Orthorhombic Zr2Ti2SiGe3Te4 from first principles

Zr2Ti2SiGe3Te4 was modelled from ZrTiGe2Te2 (P4mm) by replacing 25% of the Ge by Si in an ordered pattern.

Structure relaxed by PBEsol in our DFT code.

Computing times, on virtual CPUs of a shared AMD EPYC server
Method | k-points | One run
PBEsol (our DFT code) | 6×6×6 | 2.6 min on 1 CPU
HSE06 (VASP) | 3×3×3 | not given
One run is the wall time to compute the 12-atom cell from scratch, at fixed geometry with those k-points, plus any analysis of its bands, orbitals and charges, which differs between methods.

The crystal is orthorhombic, Fmm2 (No. 42), with a = 7.478 Å, b = 7.481 Å, c = 17.026 Å. Its sites are Ti 8c (0, 0.247, 0.0153); Si 4a (0, 0, 0.1317); Ge 4a (0, 0, 0.6319), 8b (1/4, 1/4, 0.1319); Zr 8d (0.248, 0, 0.2571); Te 8d (0.249, 0, 0.4538), 8c (0, 0.251, 0.3267).

Formation energy (eV/atom): PBEsol gives −0.755
Volume per atom (Å³): PBEsol gives 19.84

It has no band gap in PBEsol. r2SCAN in our DFT code has no result, as it relaxes the crystal to another structure. The hybrid HSE06 in our DFT code has no result, as it relaxes the crystal to another structure.

At 0 K, PBEsol finds it unstable against strain.